Relaxed structures: In3Ga2Al3As8

One point defect at a time was put into In3Ga2Al3As8: As-on-Al antisite (site 2 of 2); As vacancy (next to 2 Al, 1 Ga and 1 In); In vacancy (site 2 of 3). The perfect cell has 32 atoms. Its lattice was held, and the atoms relaxed.

In3Ga2Al3As8 (P222), relaxed in r2SCAN:
{"group": "P222", "cell": {"a": 5.82, "b": 5.831, "c": 11.698}, "sites": [["Al", "1f", 0.5, 0, 0.5], ["Al", "2t", 0.5, 0.5, 0.2547], ["As", "4u", 0.249, 0.2517, 0.1379], ["As", "4u", 0.2619, 0.2389, 0.6275], ["Ga", "2q", 0, 0, 0.2548], ["In", "1b", 0.5, 0, 0], ["In", "1c", 0, 0.5, 0], ["In", "1g", 0, 0.5, 0.5]]}

In3Ga2Al3As8 (P222), relaxed in PBEsol:
{"group": "P222", "cell": {"a": 5.809, "b": 5.822, "c": 11.666}, "sites": [["Al", "1f", 0.5, 0, 0.5], ["Al", "2t", 0.5, 0.5, 0.2546], ["As", "4u", 0.2488, 0.2513, 0.1375], ["As", "4u", 0.2613, 0.239, 0.6276], ["Ga", "2q", 0, 0, 0.2546], ["In", "1b", 0.5, 0, 0], ["In", "1c", 0, 0.5, 0], ["In", "1g", 0, 0.5, 0.5]]}

In3Ga2Al3As8 (P222), relaxed in r2SCAN+D3(BJ)-ATM:
{"group": "P222", "cell": {"a": 5.797, "b": 5.809, "c": 11.655}, "sites": [["Al", "1f", 0.5, 0, 0.5], ["Al", "2t", 0.5, 0.5, 0.2547], ["As", "4u", 0.249, 0.2516, 0.1379], ["As", "4u", 0.262, 0.2388, 0.6275], ["Ga", "2q", 0, 0, 0.2548], ["In", "1b", 0.5, 0, 0], ["In", "1c", 0, 0.5, 0], ["In", "1g", 0, 0.5, 0.5]]}

A neutral As-on-Al antisite (site 2 of 2) in In3Ga2Al3As8 (P222), 32-atom cell, relaxed in r2SCAN:
{"group": "F222", "cell": {"a": 11.639, "b": 11.662, "c": 23.396}, "sites": [["Al", "4a", 0, 0, 0], ["Al", "16k", 0.0004, 0.2477, 0.8761], ["As", "4b", 0, 0, 0.5], ["As", "16k", 0.1184, 0.1194, 0.9364], ["As", "16k", 0.1233, 0.1245, 0.1831], ["As", "16k", 0.1254, 0.1246, 0.4317], ["As", "16k", 0.1269, 0.1267, 0.6803], ["Ga", "16k", 0.2463, 0.0006, 0.8759], ["In", "4c", 0.25, 0.25, 0.25], ["In", "4d", 0.25, 0.25, 0.75], ["In", "8g", 0, 0, 0.2527], ["In", "8h", 0.25, 0.25, 0.5003]]}

A neutral As-on-Al antisite (site 2 of 2) in In3Ga2Al3As8 (P222), 32-atom cell, relaxed in PBEsol:
{"group": "F222", "cell": {"a": 11.618, "b": 11.643, "c": 23.332}, "sites": [["Al", "4a", 0, 0, 0], ["Al", "16k", 0.0004, 0.2479, 0.8761], ["As", "4b", 0, 0, 0.5], ["As", "16k", 0.1187, 0.1196, 0.9364], ["As", "16k", 0.1236, 0.1246, 0.1831], ["As", "16k", 0.1251, 0.1239, 0.432], ["As", "16k", 0.127, 0.1265, 0.6805], ["Ga", "16k", 0.2463, 0.0008, 0.8759], ["In", "4c", 0.25, 0.25, 0.25], ["In", "4d", 0.25, 0.25, 0.75], ["In", "8g", 0, 0, 0.2526], ["In", "8h", 0.25, 0.25, 0.5003]]}

A neutral As-on-Al antisite (site 2 of 2) in In3Ga2Al3As8 (P222), 32-atom cell, relaxed in r2SCAN+D3(BJ)-ATM:
{"group": "F222", "cell": {"a": 11.595, "b": 11.619, "c": 23.309}, "sites": [["Al", "4a", 0, 0, 0], ["Al", "16k", 0.0004, 0.2477, 0.8761], ["As", "4b", 0, 0, 0.5], ["As", "16k", 0.1183, 0.1194, 0.9364], ["As", "16k", 0.1232, 0.1245, 0.1831], ["As", "16k", 0.1255, 0.1246, 0.4317], ["As", "16k", 0.1271, 0.1267, 0.6802], ["Ga", "16k", 0.246, 0.0006, 0.8759], ["In", "4c", 0.25, 0.25, 0.25], ["In", "4d", 0.25, 0.25, 0.75], ["In", "8g", 0, 0, 0.2529], ["In", "8h", 0.25, 0.25, 0.5004]]}

A neutral As vacancy (next to 2 Al, 1 Ga and 1 In) in In3Ga2Al3As8 (P222), 32-atom cell, spin-polarized, relaxed in r2SCAN:
31
Lattice="-5.8309 5.8197 0 5.8309 5.8197 0 0 -5.8197 -11.6978" pbc="T T T"
In -0.028 2.877 -11.68
In 2.923 -0.009 -11.629
As 1.435 -1.478 -10.061
As -1.533 1.375 -10.146
As 1.466 4.353 -10.099
As 4.398 1.49 -10.027
Ga -0.09 -0.045 -8.709
Al -2.947 2.831 -8.718
Al 2.966 3.005 -8.657
Ga 0.1 5.872 -8.683
As 1.423 1.487 -7.384
As -1.416 4.322 -7.39
As -4.298 1.45 -7.186
As -1.484 -1.358 -7.149
Al 0.356 3.261 -6.151
Al -0.005 -2.915 -5.93
In -2.907 5.815 -5.801
In -2.504 0.479 -5.196
As -4.47 4.249 -4.406
As 1.499 4.395 -4.353
As -1.383 7.356 -4.355
Ga -0.216 -0.084 -3.182
Al -3.041 2.74 -3.119
Al 2.857 2.849 -2.965
Ga -0.061 5.755 -2.99
As 1.319 1.359 -1.741
As -1.535 4.209 -1.737
As 4.303 4.317 -1.59
As 1.419 7.19 -1.592
In -2.986 5.743 -0.139
In 0.003 2.884 -0.043

A neutral As vacancy (next to 2 Al, 1 Ga and 1 In) in In3Ga2Al3As8 (P222), 32-atom cell, spin-polarized, relaxed in PBEsol:
31
Lattice="-5.8217 5.8088 0 5.8217 5.8088 0 0 -5.8088 -11.6662" pbc="T T T"
In -0.026 2.872 -11.656
In 2.92 -0.004 -11.588
As -1.535 1.366 -10.136
As 1.46 4.343 -10.076
As 1.428 -1.476 -10.033
As 4.398 1.491 -9.99
Ga -0.101 -0.049 -8.689
Al -2.946 2.817 -8.698
Ga 0.104 5.855 -8.651
Al 2.956 3.003 -8.623
As 1.417 1.469 -7.369
As -1.423 4.315 -7.374
As -4.277 1.43 -7.151
As -1.496 -1.339 -7.113
Al 0.347 3.245 -6.128
Al -0.001 -2.906 -5.921
In -2.901 5.806 -5.778
In -2.479 0.494 -5.174
As -4.465 4.246 -4.386
As 1.515 4.407 -4.348
As -1.374 7.347 -4.34
Ga -0.235 -0.071 -3.185
Al -3.015 2.718 -3.13
Al 2.849 2.845 -2.955
Ga -0.055 5.743 -2.98
As 1.303 1.353 -1.743
As -1.53 4.196 -1.736
As 4.295 4.317 -1.583
As 1.425 7.177 -1.587
In -2.99 5.726 -0.152
In 0.004 2.88 -0.042

A neutral As vacancy (next to 2 Al, 1 Ga and 1 In) in In3Ga2Al3As8 (P222), 32-atom cell, spin-polarized, relaxed in r2SCAN+D3(BJ)-ATM:
31
Lattice="-5.8094 5.7974 0 5.8094 5.7974 0 0 -5.7974 -11.6547" pbc="T T T"
In 2.914 -0.006 -11.582
In -0.026 2.867 -11.64
As -1.53 1.367 -10.114
As 1.46 4.336 -10.061
As 1.429 -1.473 -10.023
As 4.384 1.486 -9.981
Ga -0.093 -0.046 -8.679
Al -2.938 2.817 -8.687
Al 2.952 2.995 -8.619
Ga 0.102 5.847 -8.646
As 1.412 1.478 -7.357
As -1.414 4.302 -7.363
As -4.278 1.44 -7.154
As -1.482 -1.348 -7.117
Al 0.349 3.244 -6.122
Al -0.005 -2.903 -5.909
In -2.898 5.792 -5.778
In -2.483 0.486 -5.173
As -4.455 4.232 -4.386
As 1.499 4.384 -4.34
As -1.377 7.329 -4.338
Ga -0.222 -0.077 -3.179
Al -3.02 2.722 -3.119
Al 2.846 2.84 -2.954
Ga -0.058 5.733 -2.978
As 1.309 1.353 -1.741
As -1.529 4.189 -1.736
As 4.288 4.305 -1.586
As 1.418 7.163 -1.588
In -2.978 5.718 -0.145
In 0.003 2.873 -0.042

A neutral In vacancy (site 2 of 3) in In3Ga2Al3As8 (P222), 32-atom cell, relaxed in r2SCAN:
{"group": "F222", "cell": {"a": 11.639, "b": 11.662, "c": 23.396}, "sites": [["Al", "8g", 0, 0, 0.2512], ["Al", "16k", 0.0028, 0.2453, 0.8745], ["As", "16k", 0.1145, 0.114, 0.9364], ["As", "16k", 0.1189, 0.119, 0.1866], ["As", "16k", 0.12, 0.1205, 0.685], ["As", "16k", 0.1267, 0.127, 0.4305], ["Ga", "16k", 0.2449, 0.0034, 0.8746], ["In", "4b", 0, 0, 0.5], ["In", "4c", 0.25, 0.25, 0.25], ["In", "4d", 0.25, 0.25, 0.75], ["In", "8h", 0.25, 0.25, 0.503]]}

A neutral In vacancy (site 2 of 3) in In3Ga2Al3As8 (P222), 32-atom cell, relaxed in PBEsol:
{"group": "F222", "cell": {"a": 11.618, "b": 11.643, "c": 23.332}, "sites": [["Al", "8g", 0, 0, 0.2524], ["Al", "16k", 0.0034, 0.2434, 0.8757], ["As", "16k", 0.1091, 0.1084, 0.9396], ["As", "16k", 0.1187, 0.1188, 0.1867], ["As", "16k", 0.1212, 0.1212, 0.6836], ["As", "16k", 0.1278, 0.1277, 0.431], ["Ga", "16k", 0.2428, 0.0038, 0.8758], ["In", "4b", 0, 0, 0.5], ["In", "4c", 0.25, 0.25, 0.25], ["In", "4d", 0.25, 0.25, 0.75], ["In", "8h", 0.25, 0.25, 0.5051]]}

A neutral In vacancy (site 2 of 3) in In3Ga2Al3As8 (P222), 32-atom cell, relaxed in r2SCAN+D3(BJ)-ATM:
{"group": "F222", "cell": {"a": 11.595, "b": 11.619, "c": 23.309}, "sites": [["Al", "8g", 0, 0, 0.2517], ["Al", "16k", 0.0029, 0.2446, 0.8748], ["As", "16k", 0.1126, 0.1123, 0.9374], ["As", "16k", 0.1187, 0.1189, 0.1867], ["As", "16k", 0.1203, 0.1207, 0.6845], ["As", "16k", 0.1271, 0.1273, 0.4306], ["Ga", "16k", 0.2441, 0.0035, 0.875], ["In", "4b", 0, 0, 0.5], ["In", "4c", 0.25, 0.25, 0.25], ["In", "4d", 0.25, 0.25, 0.75], ["In", "8h", 0.25, 0.25, 0.5037]]}
